Relaxed structures: Mg3Cd3Se4Te2

One point defect at a time was put into Mg3Cd3Se4Te2: Mg vacancy (site 1 of 3); Cd vacancy (site 2 of 3); Te vacancy (next to 2 Cd and 2 Mg). The perfect cell has 24 atoms. Its lattice was held, and the atoms relaxed.

Mg3Cd3Se4Te2 (P1), relaxed in r2SCAN (VASP):
24
Lattice="0.0033 -4.385 7.1271 -0.0033 -4.385 -7.1271 11.4148 2.1925 0.0053" pbc="T T T"
Te 2.628 -4.385 -6.248
Mg 9.963 -4.385 -3.626
Cd 6.358 -2.192 -3.633
Cd 2.654 -4.385 -3.439
Se 8.884 -2.193 -2.756
Te 1.129 -6.577 -2.595
Se 5.198 -4.385 -2.64
Te 1.129 -2.192 -2.595
Cd 8.875 -6.578 -0.07
Mg 5.256 -4.385 -0.058
Cd 8.875 -2.193 -0.07
Mg 5.256 0 -0.058
Mg 1.116 -6.578 0.171
Mg 1.116 -2.193 0.171
Se 6.35 -6.577 0.807
Se 6.35 -2.192 0.807
Te 2.631 -4.385 0.879
Se 10.066 -4.385 0.92
Se 10.066 0 0.92
Mg 9.966 -4.385 3.501
Cd 6.361 -2.192 3.494
Cd 2.658 -4.385 3.688
Se 8.888 -2.193 4.371
Se 5.202 -4.385 4.488

Mg3Cd3Se4Te2 (P1), relaxed in PBEsol (VASP):
24
Lattice="-0.0005 -4.369 7.0812 0.0005 -4.369 -7.0812 11.3539 2.1845 -0.0008" pbc="T T T"
Te 2.622 -4.369 -6.208
Mg 9.911 -4.369 -3.604
Cd 6.329 -2.184 -3.609
Cd 2.646 -4.369 -3.422
Se 8.831 -2.185 -2.728
Te 1.143 -6.553 -2.589
Se 5.174 -4.369 -2.645
Te 1.143 -2.184 -2.589
Cd 8.818 -6.554 -0.069
Mg 5.235 -4.369 -0.065
Cd 8.818 -2.185 -0.069
Mg 5.235 0 -0.065
Mg 1.104 -6.554 0.176
Mg 1.104 -2.185 0.176
Se 6.322 -6.553 0.811
Se 6.322 -2.184 0.811
Te 2.621 -4.369 0.874
Se 9.99 -4.369 0.897
Se 9.99 0 0.897
Mg 9.911 -4.369 3.478
Cd 6.329 -2.184 3.472
Cd 2.646 -4.369 3.659
Se 5.173 -4.369 4.436
Se 8.83 -2.185 4.353

A neutral Mg vacancy (site 1 of 3) in Mg3Cd3Se4Te2 (P1), 24-atom cell, spin-polarized, relaxed in r2SCAN (VASP):
23
Lattice="0.0033 -4.385 7.1271 -0.0033 -4.385 -7.1271 11.4148 2.1925 0.0053" pbc="T T T"
Te 2.594 -4.364 -6.318
Cd 6.464 -2.206 -3.594
Cd 2.652 -4.444 -3.495
Te 0.929 -6.607 -2.717
Se 5.184 -4.401 -2.663
Se 8.951 -2.191 -2.698
Te 1.165 -2.204 -2.614
Mg 5.288 -4.389 -0.069
Mg 5.278 0.009 -0.071
Cd 8.9 -6.636 -0.033
Cd 8.888 -2.119 -0.048
Mg 0.977 -6.579 0.125
Mg 1.045 -2.2 0.179
Se 6.347 -6.578 0.834
Te 2.606 -4.417 0.808
Se 6.335 -2.185 0.827
Se 9.996 -4.373 0.961
Se 10.076 0.003 1.036
Mg 9.926 -4.38 3.547
Cd 6.52 -2.164 3.523
Cd 2.681 -4.366 3.63
Se 8.998 -2.168 4.44
Se 5.213 -4.358 4.457

A neutral Mg vacancy (site 1 of 3) in Mg3Cd3Se4Te2 (P1), 24-atom cell, spin-polarized, relaxed in PBEsol (VASP) (doubtful):
23
Lattice="-0.0005 -4.369 7.0812 0.0005 -4.369 -7.0812 11.3539 2.1845 -0.0008" pbc="T T T"
Te 2.585 -4.343 -6.275
Cd 6.448 -2.2 -3.556
Cd 2.627 -4.453 -3.465
Te 0.84 -6.568 -2.779
Se 5.155 -4.388 -2.663
Se 8.936 -2.252 -2.692
Te 1.173 -2.19 -2.605
Cd 8.868 -6.628 -0.058
Mg 5.277 -4.373 -0.063
Cd 8.858 -2.106 -0.065
Mg 5.268 0.006 -0.069
Mg 0.959 -6.555 0.065
Mg 1.009 -2.195 0.197
Se 6.34 -6.557 0.846
Te 2.593 -4.408 0.815
Se 6.33 -2.178 0.841
Se 9.925 -4.364 0.943
Se 9.988 -0.002 1.068
Mg 9.832 -4.367 3.546
Cd 6.508 -2.155 3.519
Cd 2.646 -4.297 3.628
Se 5.186 -4.34 4.407
Se 8.984 -2.097 4.395

A neutral Cd vacancy (site 2 of 3) in Mg3Cd3Se4Te2 (P1), 24-atom cell, spin-polarized, relaxed in r2SCAN (VASP):
23
Lattice="0.0033 -4.385 7.1271 -0.0033 -4.385 -7.1271 11.4148 2.1925 0.0053" pbc="T T T"
Te 2.613 -4.397 -6.244
Mg 9.897 -4.386 -3.646
Cd 2.802 -4.371 -3.418
Se 5.291 -4.312 -2.657
Se 8.941 -2.201 -2.7
Te 1.147 -6.565 -2.619
Te 1.131 -2.199 -2.62
Cd 8.784 -6.579 -0.072
Mg 5.277 -4.386 -0.082
Mg 5.277 0.006 -0.076
Cd 8.828 -2.199 -0.05
Mg 1.082 -6.578 0.18
Mg 1.06 -2.195 0.17
Se 6.307 -6.574 0.768
Se 6.323 -2.192 0.847
Te 2.616 -4.376 0.884
Se 10.047 -4.402 0.91
Se 10.034 0.009 0.914
Mg 9.895 -4.398 3.478
Cd 6.311 -2.187 3.547
Cd 2.787 -4.389 3.702
Se 8.893 -2.198 4.365
Se 5.271 -4.438 4.475

A neutral Cd vacancy (site 2 of 3) in Mg3Cd3Se4Te2 (P1), 24-atom cell, spin-polarized, relaxed in PBEsol (VASP) (doubtful):
23
Lattice="-0.0005 -4.369 7.0812 0.0005 -4.369 -7.0812 11.3539 2.1845 -0.0008" pbc="T T T"
Te 2.623 -4.379 -6.216
Mg 9.821 -4.344 -3.606
Cd 2.817 -4.364 -3.406
Se 5.292 -4.273 -2.687
Se 8.788 -2.191 -2.686
Te 1.173 -6.545 -2.623
Te 1.154 -2.192 -2.637
Cd 8.692 -6.557 -0.057
Mg 5.298 -4.42 -0.105
Cd 8.773 -2.188 -0.064
Mg 5.297 0.056 -0.095
Mg 1.064 -6.552 0.188
Mg 1.046 -2.185 0.165
Se 6.282 -2.184 0.837
Se 6.286 -6.55 0.914
Te 2.624 -4.358 0.863
Se 9.965 -4.386 0.89
Se 9.958 0.011 0.897
Mg 9.811 -4.406 3.469
Cd 6.265 -2.181 3.515
Cd 2.796 -4.372 3.668
Se 5.267 -4.444 4.406
Se 8.828 -2.19 4.358

A neutral Te vacancy (next to 2 Cd and 2 Mg) in Mg3Cd3Se4Te2 (P1), 24-atom cell, relaxed in r2SCAN (VASP):
23
Lattice="0.0033 -4.385 7.1271 -0.0033 -4.385 -7.1271 11.4148 2.1925 0.0053" pbc="T T T"
Te 2.638 -4.305 -6.29
Mg 9.999 -4.42 -3.608
Cd 6.373 -2.192 -3.616
Cd 2.517 -3.518 -3.41
Te 1.302 -6.642 -2.921
Se 8.971 -2.182 -2.758
Se 5.136 -4.355 -2.695
Mg 1.166 -6.588 -0.137
Cd 8.89 -6.601 -0.07
Mg 5.267 -4.383 -0.12
Cd 8.892 -2.175 -0.051
Mg 5.27 -0.002 -0.113
Se 6.382 -6.574 0.789
Te 2.637 -4.474 0.808
Se 10.163 -4.39 0.833
Se 6.37 -2.196 0.789
Se 10.113 0 0.917
Mg 1.249 -2.198 1.299
Mg 9.785 -4.381 3.354
Cd 6.246 -2.198 3.493
Cd 2.453 -5.092 3.748
Se 5.127 -4.417 4.437
Se 8.88 -2.224 4.353

A neutral Te vacancy (next to 2 Cd and 2 Mg) in Mg3Cd3Se4Te2 (P1), 24-atom cell, relaxed in PBEsol (VASP):
23
Lattice="-0.0005 -4.369 7.0812 0.0005 -4.369 -7.0812 11.3539 2.1845 -0.0008" pbc="T T T"
Te 2.626 -4.274 -6.247
Mg 9.961 -4.399 -3.575
Cd 6.35 -2.178 -3.584
Cd 2.477 -3.535 -3.4
Te 1.343 -6.603 -2.934
Se 5.088 -4.332 -2.706
Se 8.917 -2.168 -2.724
Mg 1.137 -6.565 -0.161
Cd 8.835 -6.567 -0.064
Mg 5.248 -4.367 -0.129
Mg 5.252 0 -0.118
Cd 8.834 -2.175 -0.044
Se 6.351 -6.548 0.799
Te 2.623 -4.479 0.814
Se 10.093 -4.373 0.826
Se 6.335 -2.188 0.8
Se 10.031 0.001 0.898
Mg 1.231 -2.193 1.231
Mg 9.831 -4.36 3.373
Cd 6.216 -2.192 3.481
Cd 2.432 -5.079 3.705
Se 8.821 -2.215 4.339
Se 5.072 -4.406 4.385
